Monoclinic RhIr3O8 from first principles

The starting structure is that of IrO2 (P4_2/mnm), with 1/4 of the Ir replaced by Rh in one ordered arrangement.

PBE: plane-wave DFT (our DFT code), gave the structure
MACE-MPA-0: machine-learned potential, relaxed for itself

Computing times, on virtual CPUs of a shared Intel Xeon (Granite Rapids) server
Method | k-points | One run
PBE (our DFT code) | 8×11×4 | 61 s on 2 CPUs
r2SCAN (VASP) | 8×11×4 | not given
HSE03 (our DFT code) | 4×6×2 | 3.4 min on 2 CPUs
MACE-MPA-0 | n/a | under 1 s on 1 CPU
One run is the wall time to compute the 12-atom cell from scratch, at fixed geometry with those k-points, plus any analysis of its bands, orbitals and charges, which differs between methods.

The density of states is a broadened average over interpolated bands, and can be 20% or more from the value at the Fermi level itself.

The crystal is monoclinic (P2/m). Its primitive cell in extended XYZ format, in Å:
12
Lattice="-4.5326 0 -0.011 0 -3.1633 0 0.022 0 9.0573" pbc="T T T"
O -1.387 0 3.133
O -0.876 -1.582 0.881
O -3.122 0 1.403
O -3.648 -1.582 3.65
O -1.389 0 7.644
O -0.863 -1.582 5.396
O -3.123 0 5.914
O -3.635 -1.582 8.165
Rh 0 0 0
Ir -2.251 -1.582 2.249
Ir -2.26 -1.582 6.797
Ir 0.011 0 4.529

Property | Method and value
Formation energy (eV/atom) | PBE gives −0.806, MACE-MPA-0 gives −0.945
Volume per atom (Å³) | PBE gives 10.82, MACE-MPA-0 gives 11.07
Bulk modulus (GPa) | MACE-MPA-0 gives 237
Density of states within 0.4 eV of E_F (states/eV per atom) | PBE gives 0.50

It has no band gap in PBE, and the states at the Fermi level are mainly O p and Ir d.

At 0 K, MACE-MPA-0 finds no imaginary vibration in a supercell of 48 atoms.